Relaxed structures: TeSe2

A uniaxial stress strained TeSe2 along [1-100]. Positive strain is tensile. The atoms and the rest of the lattice relaxed, so that the only stress is the imposed one.

TeSe2 (R-3m), relaxed in HSE06+D3 (VASP):
{"group": "R-3m", "cell": {"a": 3.913, "c": 19.114}, "sites": [["Se", "6c", 0, 0, 0.2477], ["Te", "3a", 0, 0, 0]]}

TeSe2 (R-3m), relaxed in rev-vdW-DF2 (VASP):
{"group": "R-3m", "cell": {"a": 3.961, "c": 18.459}, "sites": [["Se", "6c", 0, 0, 0.2419], ["Te", "3a", 0, 0, 0]]}

TeSe2 (R-3m), relaxed in optPBE-vdW (VASP):
{"group": "R-3m", "cell": {"a": 4.011, "c": 19.092}, "sites": [["Se", "6c", 0, 0, 0.2449], ["Te", "3a", 0, 0, 0]]}

TeSe2 (R-3m), relaxed in LDA (GPAW):
{"group": "R-3m", "cell": {"a": 3.888, "c": 17.806}, "sites": [["Se", "6c", 0, 0, 0.2402], ["Te", "3a", 0, 0, 0]]}

TeSe2 (R-3m), +0.5% uniaxial strain along [1-100], relaxed in HSE06+D3 (VASP):
{"group": "C2/m", "cell": {"a": 6.811, "b": 3.908, "c": 6.759, "beta": 109.75}, "sites": [["Se", "4i", 0.2466, 0, 0.7433], ["Te", "2a", 0, 0, 0]]}

TeSe2 (R-3m), +0.5% uniaxial strain along [1-100], relaxed in rev-vdW-DF2 (VASP):
{"group": "C2/m", "cell": {"a": 6.895, "b": 3.956, "c": 6.562, "beta": 110.59}, "sites": [["Se", "4i", 0.2409, 0, 0.7259], ["Te", "2a", 0, 0, 0]]}

TeSe2 (R-3m), +0.5% uniaxial strain along [1-100], relaxed in r2SCAN+D3(BJ) (VASP):
{"group": "C2/m", "cell": {"a": 6.848, "b": 3.931, "c": 6.64, "beta": 110.17}, "sites": [["Se", "4i", 0.2438, 0, 0.734], ["Te", "2a", 0, 0, 0]]}

TeSe2 (R-3m), +0.5% uniaxial strain along [1-100], relaxed in optPBE-vdW (VASP):
{"group": "C2/m", "cell": {"a": 6.982, "b": 4.006, "c": 6.768, "beta": 110.18}, "sites": [["Se", "4i", 0.2439, 0, 0.7347], ["Te", "2a", 0, 0, 0]]}

TeSe2 (R-3m), +0.5% uniaxial strain along [1-100], relaxed in LDA (SIESTA):
{"group": "C2/m", "cell": {"a": 6.878, "b": 3.946, "c": 6.342, "beta": 111.26}, "sites": [["Se", "4i", 0.2372, 0, 0.7146], ["Te", "2a", 0, 0, 0]]}

TeSe2 (R-3m), +1% uniaxial strain along [1-100], relaxed in HSE06+D3 (VASP):
{"group": "C2/m", "cell": {"a": 6.845, "b": 3.904, "c": 6.757, "beta": 109.94}, "sites": [["Se", "4i", 0.2456, 0, 0.7434], ["Te", "2a", 0, 0, 0]]}

TeSe2 (R-3m), +1% uniaxial strain along [1-100], relaxed in rev-vdW-DF2 (VASP):
{"group": "C2/m", "cell": {"a": 6.93, "b": 3.952, "c": 6.559, "beta": 110.79}, "sites": [["Se", "4i", 0.2399, 0, 0.726], ["Te", "2a", 0, 0, 0]]}

TeSe2 (R-3m), +1% uniaxial strain along [1-100], relaxed in r2SCAN+D3(BJ) (VASP):
{"group": "C2/m", "cell": {"a": 6.883, "b": 3.926, "c": 6.635, "beta": 110.34}, "sites": [["Se", "4i", 0.2429, 0, 0.7341], ["Te", "2a", 0, 0, 0]]}

TeSe2 (R-3m), +1% uniaxial strain along [1-100], relaxed in optPBE-vdW (VASP):
{"group": "C2/m", "cell": {"a": 7.017, "b": 4.002, "c": 6.764, "beta": 110.38}, "sites": [["Se", "4i", 0.2429, 0, 0.7348], ["Te", "2a", 0, 0, 0]]}

TeSe2 (R-3m), +1% uniaxial strain along [1-100], relaxed in LDA (SIESTA):
{"group": "C2/m", "cell": {"a": 6.912, "b": 3.942, "c": 6.337, "beta": 111.43}, "sites": [["Se", "4i", 0.2363, 0, 0.7147], ["Te", "2a", 0, 0, 0]]}

TeSe2 (R-3m), +1.5% uniaxial strain along [1-100], relaxed in HSE06+D3 (VASP):
{"group": "C2/m", "cell": {"a": 6.879, "b": 3.9, "c": 6.755, "beta": 110.13}, "sites": [["Se", "4i", 0.2446, 0, 0.7436], ["Te", "2a", 0, 0, 0]]}

TeSe2 (R-3m), +1.5% uniaxial strain along [1-100], relaxed in rev-vdW-DF2 (VASP):
{"group": "C2/m", "cell": {"a": 6.964, "b": 3.948, "c": 6.555, "beta": 110.98}, "sites": [["Se", "4i", 0.2389, 0, 0.7261], ["Te", "2a", 0, 0, 0]]}

TeSe2 (R-3m), +1.5% uniaxial strain along [1-100], relaxed in r2SCAN+D3(BJ) (VASP):
{"group": "C2/m", "cell": {"a": 6.917, "b": 3.922, "c": 6.631, "beta": 110.52}, "sites": [["Se", "4i", 0.242, 0, 0.7342], ["Te", "2a", 0, 0, 0]]}

TeSe2 (R-3m), +1.5% uniaxial strain along [1-100], relaxed in optPBE-vdW (VASP):
{"group": "C2/m", "cell": {"a": 7.051, "b": 3.998, "c": 6.76, "beta": 110.57}, "sites": [["Se", "4i", 0.242, 0, 0.7348], ["Te", "2a", 0, 0, 0]]}

TeSe2 (R-3m), +1.5% uniaxial strain along [1-100], relaxed in LDA (GPAW):
{"group": "C2/m", "cell": {"a": 6.835, "b": 3.875, "c": 6.335, "beta": 111.32}, "sites": [["Se", "4i", 0.2372, 0, 0.7207], ["Te", "2a", 0, 0, 0]]}

TeSe2 (R-3m), +1.5% uniaxial strain along [1-100], other dimensions held, relaxed in HSE06+D3 (VASP):
{"group": "C2/m", "cell": {"a": 6.879, "b": 3.913, "c": 6.772, "beta": 109.79}, "sites": [["Se", "4i", 0.2467, 0, 0.7451], ["Te", "2a", 0, 0, 0]]}

TeSe2 (R-3m), +1.5% uniaxial strain along [1-100], other dimensions held, relaxed in rev-vdW-DF2 (VASP):
{"group": "C2/m", "cell": {"a": 6.964, "b": 3.961, "c": 6.576, "beta": 110.67}, "sites": [["Se", "4i", 0.2409, 0, 0.7277], ["Te", "2a", 0, 0, 0]]}

TeSe2 (R-3m), +1.5% uniaxial strain along [1-100], other dimensions held, relaxed in r2SCAN+D3(BJ) (VASP):
{"group": "C2/m", "cell": {"a": 6.917, "b": 3.934, "c": 6.657, "beta": 110.26}, "sites": [["Se", "4i", 0.2436, 0, 0.7358], ["Te", "2a", 0, 0, 0]]}

TeSe2 (R-3m), +1.5% uniaxial strain along [1-100], other dimensions held, relaxed in optPBE-vdW (VASP):
{"group": "C2/m", "cell": {"a": 7.051, "b": 4.011, "c": 6.786, "beta": 110.27}, "sites": [["Se", "4i", 0.2439, 0, 0.7366], ["Te", "2a", 0, 0, 0]]}

TeSe2 (R-3m), +1.5% uniaxial strain along [1-100], other dimensions held, relaxed in LDA (SIESTA):
{"group": "C2/m", "cell": {"a": 6.947, "b": 3.951, "c": 6.359, "beta": 111.36}, "sites": [["Se", "4i", 0.2371, 0, 0.7164], ["Te", "2a", 0, 0, 0]]}
